Trigonal Hf3Nb2Se8Te2 from first principles

This crystal was modelled from Hf3V2Se8Te2 (P3m1; itself made from HfSe2 by substitution) by replacing V by Nb.

PBE+D3(BJ): plane-wave DFT (GPAW), gave the structure

Computing times, on virtual CPUs of a shared server
Method | k-points | One run
PBE+D3(BJ) (GPAW) | 11×11×1 | 2.5 min on 8 CPUs
r2SCAN+rVV10 (VASP) | 11×11×1 | not given
One run is the wall time to compute the 15-atom cell from scratch, at fixed geometry with those k-points, plus any analysis of its bands, orbitals and charges, which differs between methods.

The density of states is a broadened average over interpolated bands, and can be 20% or more from the value at the Fermi level itself.

Trigonal, P3m1 (No. 156), with a = 3.626 Å, c = 30.943 Å
Nb 1a (0, 0, 0.2066), 1a (0, 0, 0.3978)
Se 1c (2/3, 1/3, 0.1551), 1c (2/3, 1/3, 0.3464), 1b (1/3, 2/3, 0.2580), 1c (2/3, 1/3, 0.5397), 1b (1/3, 2/3, 0.4492), 1b (1/3, 2/3, 0.6451), 1c (2/3, 1/3, 0.9477), 1b (1/3, 2/3, 0.8555)
Te 1b (1/3, 2/3, 0.0622), 1c (2/3, 1/3, 0.7411)
Hf 1a (0, 0, 0.9992), 1a (0, 0, 0.5923), 1a (0, 0, 0.8040)

Method | Formation energy (eV/atom) | Volume per atom (Å³) | Density of states within 0.4 eV of E_F (states/eV per atom)
PBE+D3(BJ) | −0.990 | 23.48 | 0.41

It has no band gap in PBE+D3(BJ).